Crystal record: HfZrSnC (P63mc)

This crystal was built from ScZrSnC (P63mc) by replacing Sc by Hf.

r2SCAN: meta-GGA DFT (our DFT code), gave the structure
HSE06: hybrid DFT (our DFT code), relaxed for itself
PBEsol: plane-wave DFT (our DFT code), relaxed for itself

Computing times, on virtual CPUs of a shared AMD EPYC server
Method | k-points | One run
r2SCAN (our DFT code) | 13×13×3 | 82 s on 1 CPU
PBEsol (our DFT code) | 13×13×3 | 50 s on 1 CPU
TPSS (VASP) | 13×13×3 | not given
HSE06 (our DFT code) | 11×11×3 | 73 s on 8 CPUs
One run is the wall time to compute the 8-atom cell from scratch, at fixed geometry with those k-points, plus any analysis of its bands, orbitals and charges, which differs between methods.

The formation energy's elemental references include diamond-cubic C. The resistivity is only the part that phonons cause in a perfect, ordered crystal, by the Boltzmann equation with harmonic phonons and no thermal expansion. In tests, half of 74 compounds measured 1.1 to 2 times r2SCAN's value, or 1.2 to 2.1 times PBEsol's, in part from their defects. A quarter measured more, carbides often several times as much, and a few about a third less than was computed. Spin-orbit coupling is left out, and can matter with Hf: in tests with Ta, W, Re, Ir and Pt, leaving it out put the resistivity 4 to 36% low. The mean over directions is the inverse of the mean conductivity, and is near a polycrystal's value. HSE06 tends to make a metal's bands too wide and its moments too large, so a GGA is often nearer to measurement.

The crystal is hexagonal, P63mc (No. 186), with a = 3.355 Å, c = 14.526 Å. Its sites are C 2a (0, 0, 0.4198); Hf 2b (1/3, 2/3, 0.0017); Zr 2b (1/3, 2/3, 0.3315); Sn 2b (2/3, 1/3, 0.1656).

At 0 K, r2SCAN finds no imaginary vibration in a supercell of 256 atoms.

Formation energy (eV/atom): r2SCAN gives −0.890, HSE06 gives −0.898, PBEsol gives −0.874
Volume per atom (Å³): r2SCAN gives 17.70, HSE06 gives 17.59, PBEsol gives 17.27
Resistivity from phonons at 300 K (mean over directions), in μΩ cm: r2SCAN gives 17.1, PBEsol gives 16.6
Bulk modulus (GPa): PBEsol gives 144

It has no band gap in r2SCAN, and the states at the Fermi level are mainly Zr d and Hf d. It has none in HSE06 either.